Relaxed structures: CaBi2SnO6

In CaBi2SnO6, one Sn atom in 4 was replaced by Ti, Ga or Sb. All runs used one cell of 40 atoms, in which the atoms and the lattice relaxed.

CaBi2SnO6 (R3), relaxed in LDA (CP2K):
{"group": "R3", "cell": {"a": 5.825, "c": 14.641}, "sites": [["Bi", "3a", 0, 0, 0.2201], ["Bi", "3a", 0, 0, 0.7203], ["Ca", "3a", 0, 0, 0.0002], ["O", "9b", 0.0081, 0.4117, 0.777], ["O", "9b", 0.0319, 0.7514, 0.6052], ["Sn", "3a", 0, 0, 0.5072]]}

Ti substituting for Sn in CaBi2SnO6 (R3), 1 in 4, relaxed in r2SCAN (our DFT code):
{"group": "R3", "cell": {"a": 11.729, "c": 14.749}, "sites": [["Bi", "3a", 0, 0, 0.2189], ["Bi", "3a", 0, 0, 0.7091], ["Bi", "9b", 0.0001, 0.4988, 0.7181], ["Bi", "9b", 0.0053, 0.5, 0.2177], ["Ca", "3a", 0, 0, 0.9994], ["Ca", "9b", 0.0002, 0.5005, 0.9996], ["O", "9b", 0.0415, 0.3713, 0.4446], ["O", "9b", 0.0416, 0.1958, 0.9417], ["O", "9b", 0.0425, 0.6952, 0.9413], ["O", "9b", 0.0458, 0.8831, 0.4458], ["O", "9b", 0.1287, 0.6751, 0.4465], ["O", "9b", 0.1405, 0.0232, 0.6017], ["O", "9b", 0.1507, 0.4567, 0.9387], ["O", "9b", 0.1607, 0.1278, 0.1122], ["Sn", "9b", 0.0003, 0.5021, 0.5081], ["Ti", "3a", 0, 0, 0.5019]]}

Ti substituting for Sn in CaBi2SnO6 (R3), 1 in 4, relaxed in PBEsol (our DFT code):
{"group": "R3", "cell": {"a": 11.665, "c": 14.704}, "sites": [["Bi", "3a", 0, 0, 0.2208], ["Bi", "3a", 0, 0, 0.7114], ["Bi", "9b", 0.0059, 0.5004, 0.2194], ["Bi", "9b", 0.1654, 0.3338, 0.054], ["Ca", "3a", 0, 0, 0.9999], ["Ca", "9b", 0.1661, 0.8327, 0.3333], ["O", "9b", 0.0379, 0.3678, 0.4433], ["O", "9b", 0.0386, 0.1952, 0.9418], ["O", "9b", 0.0392, 0.6943, 0.9408], ["O", "9b", 0.0416, 0.8798, 0.4446], ["O", "9b", 0.1332, 0.6745, 0.445], ["O", "9b", 0.1411, 0.0216, 0.6007], ["O", "9b", 0.1522, 0.459, 0.9386], ["O", "9b", 0.1607, 0.131, 0.1115], ["Sn", "9b", 0.0006, 0.5022, 0.5082], ["Ti", "3a", 0, 0, 0.5018]]}

Ti substituting for Sn in CaBi2SnO6 (R3), 1 in 4, relaxed in LDA (CP2K):
{"group": "R3", "cell": {"a": 11.6, "c": 14.561}, "sites": [["Bi", "3a", 0, 0, 0.2225], ["Bi", "3a", 0, 0, 0.7133], ["Bi", "9b", 0.006, 0.5003, 0.2208], ["Bi", "9b", 0.1654, 0.3342, 0.0558], ["Ca", "3a", 0, 0, 0.0006], ["Ca", "9b", 0.166, 0.8324, 0.3337], ["O", "9b", 0.0385, 0.3697, 0.4428], ["O", "9b", 0.0394, 0.1947, 0.9412], ["O", "9b", 0.0404, 0.6943, 0.9403], ["O", "9b", 0.0423, 0.8806, 0.4435], ["O", "9b", 0.1322, 0.6728, 0.4446], ["O", "9b", 0.1415, 0.0239, 0.5994], ["O", "9b", 0.1503, 0.4577, 0.9381], ["O", "9b", 0.162, 0.1305, 0.1114], ["Sn", "9b", 0.0007, 0.5021, 0.508], ["Ti", "3a", 0, 0, 0.5016]]}

Ga substituting for Sn in CaBi2SnO6 (R3), 1 in 4, spin-polarized, relaxed in r2SCAN (our DFT code):
{"group": "R3", "cell": {"a": 11.684, "c": 14.772}, "sites": [["Bi", "3a", 0, 0, 0.2173], ["Bi", "3a", 0, 0, 0.7123], ["Bi", "9b", 0.0116, 0.5064, 0.2168], ["Bi", "9b", 0.1655, 0.8299, 0.053], ["Ca", "3a", 0, 0, 0.9973], ["Ca", "9b", 0.001, 0.4987, 0.0005], ["Ga", "3a", 0, 0, 0.5057], ["O", "9b", 0.0368, 0.3649, 0.4458], ["O", "9b", 0.0404, 0.6908, 0.9383], ["O", "9b", 0.0415, 0.8741, 0.4471], ["O", "9b", 0.0438, 0.1977, 0.9407], ["O", "9b", 0.1291, 0.6725, 0.4437], ["O", "9b", 0.1393, 0.0166, 0.6036], ["O", "9b", 0.1559, 0.4605, 0.9395], ["O", "9b", 0.161, 0.1269, 0.1113], ["Sn", "9b", 0.0008, 0.501, 0.5079]]}

Ga substituting for Sn in CaBi2SnO6 (R3), 1 in 4, spin-polarized, relaxed in PBEsol (our DFT code):
{"group": "R3", "cell": {"a": 11.628, "c": 14.769}, "sites": [["Bi", "3a", 0, 0, 0.2184], ["Bi", "3a", 0, 0, 0.7136], ["Bi", "9b", 0.0105, 0.5056, 0.2179], ["Bi", "9b", 0.1661, 0.8296, 0.055], ["Ca", "3a", 0, 0, 0.998], ["Ca", "9b", 0.0009, 0.4992, 0.0008], ["Ga", "3a", 0, 0, 0.5058], ["O", "9b", 0.0347, 0.3623, 0.4449], ["O", "9b", 0.038, 0.8708, 0.4459], ["O", "9b", 0.0385, 0.691, 0.9385], ["O", "9b", 0.0397, 0.1962, 0.9402], ["O", "9b", 0.1326, 0.6724, 0.443], ["O", "9b", 0.1405, 0.0164, 0.6027], ["O", "9b", 0.1564, 0.4623, 0.9393], ["O", "9b", 0.1613, 0.1299, 0.1108], ["Sn", "9b", 0.0012, 0.5009, 0.5082]]}

Sb substituting for Sn in CaBi2SnO6 (R3), 1 in 4, relaxed in r2SCAN (our DFT code):
{"group": "R3", "cell": {"a": 11.803, "c": 14.707}, "sites": [["Bi", "3a", 0, 0, 0.2206], ["Bi", "3a", 0, 0, 0.7161], ["Bi", "9b", 0.1613, 0.3354, 0.0528], ["Bi", "9b", 0.1658, 0.3394, 0.5531], ["Ca", "3a", 0, 0, 0.0028], ["Ca", "9b", 0.001, 0.5052, 0.9985], ["O", "9b", 0.0364, 0.1906, 0.9395], ["O", "9b", 0.0416, 0.8795, 0.4396], ["O", "9b", 0.0454, 0.7023, 0.9434], ["O", "9b", 0.0477, 0.3767, 0.4422], ["O", "9b", 0.1331, 0.6758, 0.4486], ["O", "9b", 0.1422, 0.0332, 0.598], ["O", "9b", 0.1439, 0.4516, 0.9385], ["O", "9b", 0.1599, 0.1263, 0.1152], ["Sb", "3a", 0, 0, 0.5054], ["Sn", "9b", 0.0005, 0.5012, 0.5079]]}

Sb substituting for Sn in CaBi2SnO6 (R3), 1 in 4, relaxed in PBEsol (our DFT code):
{"group": "R3", "cell": {"a": 11.75, "c": 14.679}, "sites": [["Bi", "3a", 0, 0, 0.222], ["Bi", "3a", 0, 0, 0.7214], ["Bi", "9b", 0.0005, 0.4957, 0.7206], ["Bi", "9b", 0.1671, 0.3377, 0.5538], ["Ca", "3a", 0, 0, 0.0021], ["Ca", "9b", 0.0009, 0.5032, 0.9988], ["O", "9b", 0.0383, 0.1912, 0.939], ["O", "9b", 0.0388, 0.8735, 0.4422], ["O", "9b", 0.0416, 0.6978, 0.941], ["O", "9b", 0.0429, 0.3721, 0.4413], ["O", "9b", 0.1355, 0.6746, 0.4456], ["O", "9b", 0.1409, 0.0242, 0.6011], ["O", "9b", 0.148, 0.4557, 0.9379], ["O", "9b", 0.1602, 0.1296, 0.1127], ["Sb", "3a", 0, 0, 0.5076], ["Sn", "9b", 0.1659, 0.8325, 0.8406]]}

Sb substituting for Sn in CaBi2SnO6 (R3), 1 in 4, relaxed in LDA (CP2K):
{"group": "R3", "cell": {"a": 11.72, "c": 14.574}, "sites": [["Bi", "3a", 0, 0, 0.2203], ["Bi", "3a", 0, 0, 0.7233], ["Bi", "9b", 0.0032, 0.5035, 0.7203], ["Bi", "9b", 0.1661, 0.8278, 0.5539], ["Ca", "3a", 0, 0, 0.9996], ["Ca", "9b", 0.1665, 0.3352, 0.3324], ["O", "9b", 0.0372, 0.8522, 0.4468], ["O", "9b", 0.0401, 0.3683, 0.4439], ["O", "9b", 0.0433, 0.6922, 0.9373], ["O", "9b", 0.0461, 0.1925, 0.9374], ["O", "9b", 0.1331, 0.6688, 0.4428], ["O", "9b", 0.1376, 0.0115, 0.6055], ["O", "9b", 0.1522, 0.4585, 0.9397], ["O", "9b", 0.1635, 0.126, 0.1092], ["Sb", "3a", 0, 0, 0.5059], ["Sn", "9b", 0.1653, 0.3335, 0.84]]}
